Relaxed structures: W3MoS2Se6

A uniaxial stress strained W3MoS2Se6 along [010]. Positive strain is tensile. Indices refer to the conventional cell of the ordered crystal (Pm). The atoms and the rest of the lattice relaxed, so that the only stress is the imposed one.

W3MoS2Se6 (Pm), relaxed in PBE+D3(BJ) (VASP):
{"group": "Pm", "cell": {"a": 5.621, "b": 3.249, "c": 12.655, "beta": 90.01}, "sites": [["Mo", "1a", 0.3289, 0, 0.2478], ["S", "1b", 0.1664, 0.5, 0.127], ["S", "1b", 0.8334, 0.5, 0.6267], ["Se", "1a", 0.3336, 0, 0.8812], ["Se", "1a", 0.3342, 0, 0.6136], ["Se", "1a", 0.6651, 0, 0.1141], ["Se", "1a", 0.6663, 0, 0.3806], ["Se", "1b", 0.1664, 0.5, 0.383], ["Se", "1b", 0.8342, 0.5, 0.8835], ["W", "1a", 0.6702, 0, 0.7477], ["W", "1b", 0.1642, 0.5, 0.7475], ["W", "1b", 0.837, 0.5, 0.2472]]}

W3MoS2Se6 (Pm), -1.5% uniaxial strain along [010], relaxed in PBE+D3(BJ) (VASP):
{"group": "Pm", "cell": {"a": 5.637, "b": 3.2, "c": 12.683, "beta": 90.01}, "sites": [["Mo", "1a", 0.3286, 0, 0.2478], ["S", "1b", 0.165, 0.5, 0.1267], ["S", "1b", 0.8349, 0.5, 0.6263], ["Se", "1a", 0.3349, 0, 0.8816], ["Se", "1a", 0.3358, 0, 0.6134], ["Se", "1a", 0.6635, 0, 0.1139], ["Se", "1a", 0.6649, 0, 0.3809], ["Se", "1b", 0.165, 0.5, 0.3833], ["Se", "1b", 0.8357, 0.5, 0.8838], ["W", "1a", 0.6705, 0, 0.7478], ["W", "1b", 0.1645, 0.5, 0.7474], ["W", "1b", 0.8368, 0.5, 0.2472]]}

W3MoS2Se6 (Pm), +1.5% uniaxial strain along [010], relaxed in PBE+D3(BJ) (VASP):
{"group": "Pm", "cell": {"a": 5.605, "b": 3.297, "c": 12.625, "beta": 90.01}, "sites": [["Mo", "1a", 0.3293, 0, 0.2478], ["S", "1b", 0.1678, 0.5, 0.1273], ["S", "1b", 0.8319, 0.5, 0.627], ["Se", "1a", 0.3321, 0, 0.8809], ["Se", "1a", 0.3326, 0, 0.6139], ["Se", "1a", 0.6668, 0, 0.1144], ["Se", "1a", 0.6678, 0, 0.3803], ["Se", "1b", 0.168, 0.5, 0.3828], ["Se", "1b", 0.8326, 0.5, 0.8832], ["W", "1a", 0.67, 0, 0.7477], ["W", "1b", 0.1638, 0.5, 0.7475], ["W", "1b", 0.8373, 0.5, 0.2473]]}

W3MoS2Se6 (Pm), +3% uniaxial strain along [010], relaxed in PBE+D3(BJ) (VASP):
{"group": "Pm", "cell": {"a": 5.587, "b": 3.346, "c": 12.596, "beta": 90.01}, "sites": [["Mo", "1a", 0.3303, 0, 0.2477], ["S", "1b", 0.17, 0.5, 0.1276], ["S", "1b", 0.8296, 0.5, 0.6273], ["Se", "1a", 0.3299, 0, 0.8807], ["Se", "1a", 0.3303, 0, 0.6141], ["Se", "1a", 0.6692, 0, 0.1146], ["Se", "1a", 0.67, 0, 0.3801], ["Se", "1b", 0.1703, 0.5, 0.3825], ["Se", "1b", 0.8303, 0.5, 0.883], ["W", "1a", 0.669, 0, 0.7477], ["W", "1b", 0.1628, 0.5, 0.7475], ["W", "1b", 0.8383, 0.5, 0.2473]]}

W3MoS2Se6 (Pm), +3% uniaxial strain along [010], other dimensions held, relaxed in PBE+D3(BJ) (VASP):
{"group": "Pm", "cell": {"a": 5.621, "b": 3.346, "c": 12.655, "beta": 90.01}, "sites": [["Mo", "1a", 0.3298, 0, 0.2478], ["S", "1b", 0.1692, 0.5, 0.1284], ["S", "1b", 0.8303, 0.5, 0.628], ["Se", "1a", 0.3308, 0, 0.8798], ["Se", "1a", 0.3311, 0, 0.6149], ["Se", "1a", 0.6685, 0, 0.1154], ["Se", "1a", 0.6693, 0, 0.3792], ["Se", "1b", 0.1695, 0.5, 0.3818], ["Se", "1b", 0.831, 0.5, 0.8822], ["W", "1a", 0.6694, 0, 0.7477], ["W", "1b", 0.163, 0.5, 0.7475], ["W", "1b", 0.8381, 0.5, 0.2473]]}
